Relaxed structures: Si3GeSn2

In Si3GeSn2, every Si atom was replaced by Mo, Ta or Pb. Each began in the structure of Si3GeSn2, and the atoms and the lattice relaxed within its symmetry.

Si3GeSn2 (P3m1), relaxed in r2SCAN (our DFT code):
{"group": "P3m1", "cell": {"a": 4.148, "c": 10.166}, "sites": [["Ge", "1b", "1/3", "2/3", 0.8176], ["Si", "1a", 0, 0, 0.5148], ["Si", "1a", 0, 0, 0.7454], ["Si", "1c", "2/3", "1/3", 0.1689], ["Sn", "1b", "1/3", "2/3", 0.0789], ["Sn", "1c", "2/3", "1/3", 0.4243]]}

Si3GeSn2 (P3m1), relaxed in WC (GPAW):
{"group": "P3m1", "cell": {"a": 4.138, "c": 10.13}, "sites": [["Ge", "1b", "1/3", "2/3", 0.8174], ["Si", "1a", 0, 0, 0.5148], ["Si", "1a", 0, 0, 0.7459], ["Si", "1c", "2/3", "1/3", 0.169], ["Sn", "1b", "1/3", "2/3", 0.0788], ["Sn", "1c", "2/3", "1/3", 0.4242]]}

Si3GeSn2 (P3m1), relaxed in GAM (VASP):
{"group": "P3m1", "cell": {"a": 4.188, "c": 10.28}, "sites": [["Ge", "1b", "1/3", "2/3", 0.8158], ["Si", "1a", 0, 0, 0.5151], ["Si", "1a", 0, 0, 0.7421], ["Si", "1c", "2/3", "1/3", 0.1704], ["Sn", "1b", "1/3", "2/3", 0.0814], ["Sn", "1c", "2/3", "1/3", 0.4251]]}

Si3GeSn2 (P3m1), relaxed in r2SCAN-L (VASP):
{"group": "P3m1", "cell": {"a": 4.151, "c": 10.171}, "sites": [["Ge", "1b", "1/3", "2/3", 0.8168], ["Si", "1a", 0, 0, 0.515], ["Si", "1a", 0, 0, 0.7447], ["Si", "1c", "2/3", "1/3", 0.1694], ["Sn", "1b", "1/3", "2/3", 0.0793], ["Sn", "1c", "2/3", "1/3", 0.4248]]}

Si3GeSn2 (P3m1), relaxed in LAK (VASP):
{"group": "P3m1", "cell": {"a": 4.204, "c": 10.307}, "sites": [["Ge", "1b", "1/3", "2/3", 0.8171], ["Si", "1a", 0, 0, 0.5153], ["Si", "1a", 0, 0, 0.7433], ["Si", "1c", "2/3", "1/3", 0.1695], ["Sn", "1b", "1/3", "2/3", 0.0799], ["Sn", "1c", "2/3", "1/3", 0.4249]]}

Si3GeSn2 (P3m1), relaxed in LDA (CP2K):
{"group": "P3m1", "cell": {"a": 4.086, "c": 10.004}, "sites": [["Ge", "1b", "1/3", "2/3", 0.8182], ["Si", "1a", 0, 0, 0.514], ["Si", "1a", 0, 0, 0.7461], ["Si", "1c", "2/3", "1/3", 0.1686], ["Sn", "1b", "1/3", "2/3", 0.079], ["Sn", "1c", "2/3", "1/3", 0.4241]]}

Pb3GeSn2 (P3m1), relaxed in r2SCAN (our DFT code):
{"group": "P3m1", "cell": {"a": 4.677, "c": 11.547}, "sites": [["Ge", "1b", "1/3", "2/3", 0.8382], ["Pb", "1a", 0, 0, 0.5044], ["Pb", "1a", 0, 0, 0.7657], ["Pb", "1c", "2/3", "1/3", 0.1606], ["Sn", "1b", "1/3", "2/3", 0.068], ["Sn", "1c", "2/3", "1/3", 0.4131]]}

Pb3GeSn2 (P3m1), relaxed in WC (GPAW):
{"group": "P3m1", "cell": {"a": 4.642, "c": 11.451}, "sites": [["Ge", "1b", "1/3", "2/3", 0.8369], ["Pb", "1a", 0, 0, 0.505], ["Pb", "1a", 0, 0, 0.766], ["Pb", "1c", "2/3", "1/3", 0.1607], ["Sn", "1b", "1/3", "2/3", 0.068], ["Sn", "1c", "2/3", "1/3", 0.4134]]}

Pb3GeSn2 (P3m1), relaxed in GAM (VASP):
{"group": "P3m1", "cell": {"a": 4.893, "c": 12.029}, "sites": [["Ge", "1b", "1/3", "2/3", 0.8397], ["Pb", "1a", 0, 0, 0.5029], ["Pb", "1a", 0, 0, 0.7664], ["Pb", "1c", "2/3", "1/3", 0.1602], ["Sn", "1b", "1/3", "2/3", 0.0674], ["Sn", "1c", "2/3", "1/3", 0.4134]]}

Pb3GeSn2 (P3m1), relaxed in LAK (VASP):
{"group": "P3m1", "cell": {"a": 4.815, "c": 11.874}, "sites": [["Ge", "1b", "1/3", "2/3", 0.8394], ["Pb", "1a", 0, 0, 0.5035], ["Pb", "1a", 0, 0, 0.7659], ["Pb", "1c", "2/3", "1/3", 0.1603], ["Sn", "1b", "1/3", "2/3", 0.0677], ["Sn", "1c", "2/3", "1/3", 0.4132]]}

Pb3GeSn2 (P3m1), relaxed in HSE06 (our DFT code):
{"group": "P3m1", "cell": {"a": 4.67, "c": 11.512}, "sites": [["Ge", "1b", "1/3", "2/3", 0.8377], ["Pb", "1a", 0, 0, 0.5044], ["Pb", "1a", 0, 0, 0.7654], ["Pb", "1c", "2/3", "1/3", 0.1607], ["Sn", "1b", "1/3", "2/3", 0.0686], ["Sn", "1c", "2/3", "1/3", 0.4133]]}

Pb3GeSn2 (P3m1), relaxed in LDA (CP2K):
{"group": "P3m1", "cell": {"a": 4.536, "c": 11.16}, "sites": [["Ge", "1b", "1/3", "2/3", 0.8365], ["Pb", "1a", 0, 0, 0.5044], ["Pb", "1a", 0, 0, 0.7634], ["Pb", "1c", "2/3", "1/3", 0.1611], ["Sn", "1b", "1/3", "2/3", 0.0703], ["Sn", "1c", "2/3", "1/3", 0.4143]]}
